Relaxed structures: CaSc2O4

In CaSc2O4, one Ca atom in 6 was replaced by Na or In. All runs used one cell of 42 atoms, in which the atoms and the lattice relaxed.

Na substituting for Ca in CaSc2O4 (Cmcm), 1 in 6, relaxed in r2SCAN:
{"group": "Amm2", "cell": {"a": 10.308, "b": 9.338, "c": 10.32}, "sites": [["Ca", "2b", 0.5, 0, 0.2235], ["Ca", "4d", 0, 0.1731, 0.9462], ["Ca", "4e", 0.5, 0.1666, 0.7214], ["Na", "2a", 0, 0, 0.442], ["O", "2a", 0, 0, 0.7876], ["O", "2b", 0.5, 0, 0.8819], ["O", "4c", 0.1406, 0, 0.0682], ["O", "4c", 0.2582, 0, 0.331], ["O", "4c", 0.3601, 0, 0.599], ["O", "4d", 0, 0.1685, 0.28], ["O", "4e", 0.5, 0.1684, 0.3837], ["O", "8f", 0.1423, 0.1698, 0.57], ["O", "8f", 0.2503, 0.1671, 0.8338], ["O", "8f", 0.362, 0.1662, 0.0981], ["Sc", "4c", 0.1734, 0, 0.6964], ["Sc", "4c", 0.3214, 0, 0.9652], ["Sc", "8f", 0.1774, 0.1656, 0.2021], ["Sc", "8f", 0.3216, 0.1663, 0.4668]]}

Na substituting for Ca in CaSc2O4 (Cmcm), 1 in 6, relaxed in PBEsol:
{"group": "Amm2", "cell": {"a": 10.249, "b": 9.294, "c": 10.272}, "sites": [["Ca", "2b", 0.5, 0, 0.2239], ["Ca", "4d", 0, 0.1729, 0.9459], ["Ca", "4e", 0.5, 0.1667, 0.7217], ["Na", "2a", 0, 0, 0.4417], ["O", "2a", 0, 0, 0.7881], ["O", "2b", 0.5, 0, 0.8814], ["O", "4c", 0.1402, 0, 0.0683], ["O", "4c", 0.2586, 0, 0.331], ["O", "4c", 0.3604, 0, 0.5991], ["O", "4d", 0, 0.1691, 0.2799], ["O", "4e", 0.5, 0.1686, 0.3832], ["O", "8f", 0.1421, 0.1699, 0.5703], ["O", "8f", 0.2504, 0.167, 0.8338], ["O", "8f", 0.3625, 0.1662, 0.0979], ["Sc", "4c", 0.1737, 0, 0.6966], ["Sc", "4c", 0.3213, 0, 0.9652], ["Sc", "8f", 0.1778, 0.1656, 0.2019], ["Sc", "8f", 0.3215, 0.1664, 0.4668]]}

In substituting for Ca in CaSc2O4 (Cmcm), 1 in 6, relaxed in r2SCAN:
{"group": "Amm2", "cell": {"a": 10.353, "b": 9.288, "c": 10.255}, "sites": [["Ca", "2b", 0.5, 0, 0.2193], ["Ca", "4d", 0, 0.1655, 0.9463], ["Ca", "4e", 0.5, 0.166, 0.7192], ["In", "2a", 0, 0, 0.4528], ["O", "2a", 0, 0, 0.7831], ["O", "2b", 0.5, 0, 0.8838], ["O", "4c", 0.1385, 0, 0.0667], ["O", "4c", 0.2534, 0, 0.3305], ["O", "4c", 0.36, 0, 0.6003], ["O", "4d", 0, 0.1552, 0.2945], ["O", "4e", 0.5, 0.167, 0.3823], ["O", "8f", 0.1348, 0.1612, 0.5627], ["O", "8f", 0.2484, 0.1671, 0.833], ["O", "8f", 0.3579, 0.1681, 0.1005], ["Sc", "4c", 0.1795, 0, 0.7019], ["Sc", "4c", 0.3212, 0, 0.9658], ["Sc", "8f", 0.1793, 0.1655, 0.2006], ["Sc", "8f", 0.3227, 0.166, 0.4647]]}

In substituting for Ca in CaSc2O4 (Cmcm), 1 in 6, relaxed in PBEsol:
{"group": "Amm2", "cell": {"a": 10.302, "b": 9.242, "c": 10.204}, "sites": [["Ca", "2b", 0.5, 0, 0.2195], ["Ca", "4d", 0, 0.1657, 0.9461], ["Ca", "4e", 0.5, 0.166, 0.7194], ["In", "2a", 0, 0, 0.4528], ["O", "2a", 0, 0, 0.7834], ["O", "2b", 0.5, 0, 0.8835], ["O", "4c", 0.1383, 0, 0.0667], ["O", "4c", 0.2536, 0, 0.3304], ["O", "4c", 0.3605, 0, 0.6001], ["O", "4d", 0, 0.1558, 0.2938], ["O", "4e", 0.5, 0.167, 0.382], ["O", "8f", 0.135, 0.1619, 0.5634], ["O", "8f", 0.2485, 0.1671, 0.833], ["O", "8f", 0.3585, 0.168, 0.1004], ["Sc", "4c", 0.1798, 0, 0.7021], ["Sc", "4c", 0.3213, 0, 0.9658], ["Sc", "8f", 0.1796, 0.1655, 0.2005], ["Sc", "8f", 0.3227, 0.166, 0.4647]]}

In substituting for Ca in CaSc2O4 (Cmcm), 1 in 6, relaxed in HSE06:
{"group": "Amm2", "cell": {"a": 10.348, "b": 9.282, "c": 10.245}, "sites": [["Ca", "2b", 0.5, 0, 0.2198], ["Ca", "4d", 0, 0.1656, 0.9459], ["Ca", "4e", 0.5, 0.166, 0.7195], ["In", "2a", 0, 0, 0.4524], ["O", "2a", 0, 0, 0.783], ["O", "2b", 0.5, 0, 0.8842], ["O", "4c", 0.139, 0, 0.0671], ["O", "4c", 0.2535, 0, 0.3303], ["O", "4c", 0.3593, 0, 0.6001], ["O", "4d", 0, 0.155, 0.2948], ["O", "4e", 0.5, 0.1671, 0.3827], ["O", "8f", 0.135, 0.1609, 0.5626], ["O", "8f", 0.2482, 0.1672, 0.8329], ["O", "8f", 0.3572, 0.1681, 0.1003], ["Sc", "4c", 0.1794, 0, 0.7016], ["Sc", "4c", 0.3212, 0, 0.9658], ["Sc", "8f", 0.1795, 0.1654, 0.2007], ["Sc", "8f", 0.3226, 0.1659, 0.4648]]}
